Relaxed structures: Ta

Films of Ta with (110) faces were cut to different thicknesses. Each has the bulk's composition, and bare surfaces. The in-plane lattice was held at the bulk's, and all atoms relaxed.

The (110) surface of Ta (Im-3m), 16.3 Å film, relaxed in PBEsol (GPAW):
7
Lattice="2.8435 0 0 -0.9478 2.6809 0 0 0 26.9332" pbc="T T F"
Ta 0.948 1.34 6.597
Ta 0 0 8.82
Ta 0.948 1.34 11.144
Ta 0 0 13.467
Ta 0.948 1.34 15.789
Ta 0 0 18.114
Ta 0.948 1.34 20.337

The (110) surface of Ta (Im-3m), 20.9 Å film, relaxed in PBEsol (GPAW):
9
Lattice="2.8435 0 0 -0.9478 2.6809 0 0 0 31.5776" pbc="T T F"
Ta 0.948 1.34 6.594
Ta 0 0 8.818
Ta 0.948 1.34 11.141
Ta 0 0 13.463
Ta 0.948 1.34 15.789
Ta 0 0 18.115
Ta 0.948 1.34 20.436
Ta 0 0 22.76
Ta 0.948 1.34 24.984
